Relaxed structures: SiGeO4

One point defect at a time was put into SiGeO4: O vacancy (site 2 of 8); O vacancy (site 8 of 8); Si vacancy (site 2 of 2). The perfect cell has 24 atoms. Its lattice was held, and the atoms relaxed.

A neutral O vacancy (site 2 of 8) in SiGeO4 (P1), 24-atom cell, relaxed in PBEsol (GPAW) (doubtful):
23
Lattice="3.2736 -3.5241 6.0984 -3.2657 3.4625 6.2258 -3.4255 -7.0452 0.1428" pbc="T T T"
Ge -1.158 -0.57 1.636
O 0.257 -1.111 2.532
Ge -4.605 -4.847 3.373
O -0.707 -4.238 3.787
O -2.786 -2.538 4.038
O -3.117 -5.204 4.26
Si -2.102 -3.943 4.591
O -1.864 -3.765 6.21
O 2.559 -3.498 6.152
O 0.876 -5.338 7.575
O -4.032 -4.841 7.761
Ge -2.588 -3.792 7.841
O -2.159 -0.078 7.92
O -0.971 -7.17 8.202
O 1.363 -2.768 8.639
Si -1.693 1.388 8.56
Si -0.259 -5.758 8.693
O -1.382 -4.576 8.889
Ge -2.662 -1.445 8.998
O -4.454 -5.962 10.173
O -1.363 -1.603 10.21
O -2.368 -7.613 10.673
Si -0.536 -0.299 10.78

A neutral O vacancy (site 8 of 8) in SiGeO4 (P1), 24-atom cell, relaxed in PBEsol (GPAW) (doubtful):
23
Lattice="3.2736 -3.5241 6.0984 -3.2657 3.4625 6.2258 -3.4255 -7.0452 0.1428" pbc="T T T"
Ge -0.972 -0.454 1.52
O 0.27 -1.007 2.65
Ge -4.343 -4.446 2.886
O 2.039 -2.508 3.992
O -2.617 -2.397 4.013
O -3.096 -5.028 4.065
O -0.605 -4.173 4.52
Si -2.191 -3.841 4.737
O -2.389 -3.614 6.336
O 0.932 -5.136 7.562
O -4.103 -5.415 7.809
Ge -2.865 -4.169 7.92
O 1.682 -2.384 8.041
O -2.615 -0.131 8.21
Si -0.127 -5.697 8.683
Si -1.882 1.26 8.736
O -1.434 -4.726 8.804
O -3.603 -2.828 8.8
Ge -2.861 -1.377 9.462
O -2.377 -7.463 10.095
O -1.299 -1.725 10.206
Si -0.397 -0.415 10.665
O -0.165 -0.436 12.282

A neutral Si vacancy (site 2 of 2) in SiGeO4 (P1), 24-atom cell, spin-polarized, relaxed in PBEsol (GPAW) (doubtful):
23
Lattice="3.2736 -3.5241 6.0984 -3.2657 3.4625 6.2258 -3.4255 -7.0452 0.1428" pbc="T T T"
Ge -1.174 -0.464 1.739
O 0.357 -1.014 2.439
Ge -4.621 -4.705 3.488
O -2.761 -2.574 3.683
O -3.068 -5.179 4.207
O -0.552 -4.161 4.2
Si -2.109 -3.878 4.526
O -5.612 -4.022 4.778
O -2.197 -3.477 6.114
O 2.381 -3.416 6.188
O -4.026 -5.323 7.541
Ge -2.668 -4.195 7.649
O 0.864 -5.304 7.778
O -2.392 -0.136 8.013
O -0.906 -6.968 8.366
O -1.24 -4.858 8.535
Si -1.74 1.303 8.513
O -3.35 -2.871 8.625
O 1.373 -2.633 8.715
Ge -2.698 -1.375 9.25
O -4.449 -5.979 10.124
O -1.241 -1.598 10.224
Si -0.529 -0.247 10.852
